Relaxed structures: Ta2NbMo3C3

In Ta2NbMo3C3, every Mo atom was replaced by Ti, V or W. Each began in the structure of Ta2NbMo3C3, and the atoms and the lattice relaxed within its symmetry.

Ta2NbMo3C3 (P3m1), relaxed in PBEsol (our DFT code):
{"group": "P3m1", "cell": {"a": 3.078, "c": 14.192}, "sites": [["C", "1b", "1/3", "2/3", 0.0031], ["C", "1b", "1/3", "2/3", 0.3353], ["C", "1b", "1/3", "2/3", 0.6683], ["Mo", "1c", "2/3", "1/3", 0.083], ["Mo", "1c", "2/3", "1/3", 0.4157], ["Mo", "1c", "2/3", "1/3", 0.7486], ["Nb", "1a", 0, 0, 0.916], ["Ta", "1a", 0, 0, 0.2485], ["Ta", "1a", 0, 0, 0.5816]]}

Ta2NbMo3C3 (P3m1), relaxed in LDA (GPAW):
{"group": "P3m1", "cell": {"a": 3.057, "c": 14.092}, "sites": [["C", "1b", "1/3", "2/3", 0.0029], ["C", "1b", "1/3", "2/3", 0.3353], ["C", "1b", "1/3", "2/3", 0.6685], ["Mo", "1c", "2/3", "1/3", 0.0828], ["Mo", "1c", "2/3", "1/3", 0.4157], ["Mo", "1c", "2/3", "1/3", 0.7486], ["Nb", "1a", 0, 0, 0.916], ["Ta", "1a", 0, 0, 0.2485], ["Ta", "1a", 0, 0, 0.5816]]}

Ta2NbMo3C3 (P3m1), relaxed in r2SCAN+D3(BJ)-ATM (our DFT code):
{"group": "P3m1", "cell": {"a": 3.089, "c": 14.236}, "sites": [["C", "1b", "1/3", "2/3", 0.0031], ["C", "1b", "1/3", "2/3", 0.3349], ["C", "1b", "1/3", "2/3", 0.6679], ["Mo", "1c", "2/3", "1/3", 0.0836], ["Mo", "1c", "2/3", "1/3", 0.4161], ["Mo", "1c", "2/3", "1/3", 0.7488], ["Nb", "1a", 0, 0, 0.9158], ["Ta", "1a", 0, 0, 0.2484], ["Ta", "1a", 0, 0, 0.5814]]}

Ta2NbTi3C3 (P3m1), relaxed in PBEsol (our DFT code):
{"group": "P3m1", "cell": {"a": 3.054, "c": 14.671}, "sites": [["C", "1b", "1/3", "2/3", 0.0025], ["C", "1b", "1/3", "2/3", 0.3352], ["C", "1b", "1/3", "2/3", 0.6682], ["Nb", "1a", 0, 0, 0.9164], ["Ta", "1a", 0, 0, 0.2496], ["Ta", "1a", 0, 0, 0.5823], ["Ti", "1c", "2/3", "1/3", 0.0821], ["Ti", "1c", "2/3", "1/3", 0.4154], ["Ti", "1c", "2/3", "1/3", 0.7482]]}

Ta2NbTi3C3 (P3m1), relaxed in LDA (GPAW):
{"group": "P3m1", "cell": {"a": 3.031, "c": 14.544}, "sites": [["C", "1b", "1/3", "2/3", 0.0021], ["C", "1b", "1/3", "2/3", 0.3351], ["C", "1b", "1/3", "2/3", 0.6682], ["Nb", "1a", 0, 0, 0.9163], ["Ta", "1a", 0, 0, 0.2493], ["Ta", "1a", 0, 0, 0.5823], ["Ti", "1c", "2/3", "1/3", 0.0824], ["Ti", "1c", "2/3", "1/3", 0.4157], ["Ti", "1c", "2/3", "1/3", 0.7486]]}

Ta2NbTi3C3 (P3m1), relaxed in r2SCAN+D3(BJ)-ATM (our DFT code):
{"group": "P3m1", "cell": {"a": 3.07, "c": 14.717}, "sites": [["C", "1b", "1/3", "2/3", 0.0025], ["C", "1b", "1/3", "2/3", 0.335], ["C", "1b", "1/3", "2/3", 0.6678], ["Nb", "1a", 0, 0, 0.916], ["Ta", "1a", 0, 0, 0.2495], ["Ta", "1a", 0, 0, 0.5821], ["Ti", "1c", "2/3", "1/3", 0.0827], ["Ti", "1c", "2/3", "1/3", 0.4158], ["Ti", "1c", "2/3", "1/3", 0.7485]]}

Ta2NbV3C3 (P3m1), relaxed in PBEsol (our DFT code):
{"group": "P3m1", "cell": {"a": 2.996, "c": 14.12}, "sites": [["C", "1b", "1/3", "2/3", 0.0062], ["C", "1b", "1/3", "2/3", 0.3385], ["C", "1b", "1/3", "2/3", 0.6715], ["Nb", "1a", 0, 0, 0.9139], ["Ta", "1a", 0, 0, 0.2468], ["Ta", "1a", 0, 0, 0.5796], ["V", "1c", "2/3", "1/3", 0.0816], ["V", "1c", "2/3", "1/3", 0.4145], ["V", "1c", "2/3", "1/3", 0.7474]]}

Ta2NbV3C3 (P3m1), relaxed in LDA (GPAW):
{"group": "P3m1", "cell": {"a": 2.977, "c": 14.002}, "sites": [["C", "1b", "1/3", "2/3", 0.0059], ["C", "1b", "1/3", "2/3", 0.3385], ["C", "1b", "1/3", "2/3", 0.6716], ["Nb", "1a", 0, 0, 0.9139], ["Ta", "1a", 0, 0, 0.2467], ["Ta", "1a", 0, 0, 0.5796], ["V", "1c", "2/3", "1/3", 0.0816], ["V", "1c", "2/3", "1/3", 0.4146], ["V", "1c", "2/3", "1/3", 0.7476]]}

Ta2NbV3C3 (P3m1), relaxed in r2SCAN+D3(BJ)-ATM (our DFT code):
{"group": "P3m1", "cell": {"a": 3.006, "c": 14.162}, "sites": [["C", "1b", "1/3", "2/3", 0.0066], ["C", "1b", "1/3", "2/3", 0.3385], ["C", "1b", "1/3", "2/3", 0.6713], ["Nb", "1a", 0, 0, 0.9135], ["Ta", "1a", 0, 0, 0.2466], ["Ta", "1a", 0, 0, 0.5792], ["V", "1c", "2/3", "1/3", 0.0821], ["V", "1c", "2/3", "1/3", 0.4148], ["V", "1c", "2/3", "1/3", 0.7474]]}

Ta2NbW3C3 (P3m1), relaxed in PBEsol (our DFT code):
{"group": "P3m1", "cell": {"a": 3.073, "c": 14.239}, "sites": [["C", "1b", "1/3", "2/3", 0.0029], ["C", "1b", "1/3", "2/3", 0.335], ["C", "1b", "1/3", "2/3", 0.668], ["Nb", "1a", 0, 0, 0.9155], ["Ta", "1a", 0, 0, 0.248], ["Ta", "1a", 0, 0, 0.5812], ["W", "1c", "2/3", "1/3", 0.0837], ["W", "1c", "2/3", "1/3", 0.4164], ["W", "1c", "2/3", "1/3", 0.7493]]}

Ta2NbW3C3 (P3m1), relaxed in LDA (GPAW):
{"group": "P3m1", "cell": {"a": 3.053, "c": 14.141}, "sites": [["C", "1b", "1/3", "2/3", 0.0028], ["C", "1b", "1/3", "2/3", 0.3351], ["C", "1b", "1/3", "2/3", 0.6682], ["Nb", "1a", 0, 0, 0.9156], ["Ta", "1a", 0, 0, 0.248], ["Ta", "1a", 0, 0, 0.5812], ["W", "1c", "2/3", "1/3", 0.0834], ["W", "1c", "2/3", "1/3", 0.4163], ["W", "1c", "2/3", "1/3", 0.7493]]}

Ta2NbW3C3 (P3m1), relaxed in r2SCAN+D3(BJ)-ATM (our DFT code):
{"group": "P3m1", "cell": {"a": 3.082, "c": 14.272}, "sites": [["C", "1b", "1/3", "2/3", 0.0032], ["C", "1b", "1/3", "2/3", 0.335], ["C", "1b", "1/3", "2/3", 0.6678], ["Nb", "1a", 0, 0, 0.9152], ["Ta", "1a", 0, 0, 0.2479], ["Ta", "1a", 0, 0, 0.5809], ["W", "1c", "2/3", "1/3", 0.0842], ["W", "1c", "2/3", "1/3", 0.4167], ["W", "1c", "2/3", "1/3", 0.7493]]}

Ta2NbTi3C3 (P3m1), held on the lattice of Ta2NbMo3C3, relaxed in r2SCAN (our DFT code):
{"group": "P3m1", "cell": {"a": 3.096, "c": 14.265}, "sites": [["C", "1b", "1/3", "2/3", 0.0021], ["C", "1b", "1/3", "2/3", 0.3347], ["C", "1b", "1/3", "2/3", 0.6679], ["Nb", "1a", 0, 0, 0.9153], ["Ta", "1a", 0, 0, 0.2489], ["Ta", "1a", 0, 0, 0.582], ["Ti", "1c", "2/3", "1/3", 0.0832], ["Ti", "1c", "2/3", "1/3", 0.4164], ["Ti", "1c", "2/3", "1/3", 0.7497]]}

Ta2NbTi3C3 (P3m1), held on the lattice of Ta2NbMo3C3, relaxed in PBEsol (our DFT code):
{"group": "P3m1", "cell": {"a": 3.078, "c": 14.192}, "sites": [["C", "1b", "1/3", "2/3", 0.0021], ["C", "1b", "1/3", "2/3", 0.335], ["C", "1b", "1/3", "2/3", 0.6684], ["Nb", "1a", 0, 0, 0.9154], ["Ta", "1a", 0, 0, 0.2487], ["Ta", "1a", 0, 0, 0.5819], ["Ti", "1c", "2/3", "1/3", 0.0828], ["Ti", "1c", "2/3", "1/3", 0.4162], ["Ti", "1c", "2/3", "1/3", 0.7495]]}

Ta2NbTi3C3 (P3m1), held on the lattice of Ta2NbMo3C3, relaxed in LDA (GPAW):
{"group": "P3m1", "cell": {"a": 3.057, "c": 14.092}, "sites": [["C", "1b", "1/3", "2/3", 0.0017], ["C", "1b", "1/3", "2/3", 0.3349], ["C", "1b", "1/3", "2/3", 0.6684], ["Nb", "1a", 0, 0, 0.9154], ["Ta", "1a", 0, 0, 0.2485], ["Ta", "1a", 0, 0, 0.5819], ["Ti", "1c", "2/3", "1/3", 0.083], ["Ti", "1c", "2/3", "1/3", 0.4164], ["Ti", "1c", "2/3", "1/3", 0.7498]]}

Ta2NbTi3C3 (P3m1), held on the lattice of Ta2NbMo3C3, relaxed in r2SCAN+D3(BJ)-ATM (our DFT code):
{"group": "P3m1", "cell": {"a": 3.089, "c": 14.235}, "sites": [["C", "1b", "1/3", "2/3", 0.0021], ["C", "1b", "1/3", "2/3", 0.3348], ["C", "1b", "1/3", "2/3", 0.668], ["Nb", "1a", 0, 0, 0.915], ["Ta", "1a", 0, 0, 0.2486], ["Ta", "1a", 0, 0, 0.5818], ["Ti", "1c", "2/3", "1/3", 0.0833], ["Ti", "1c", "2/3", "1/3", 0.4165], ["Ti", "1c", "2/3", "1/3", 0.7498]]}
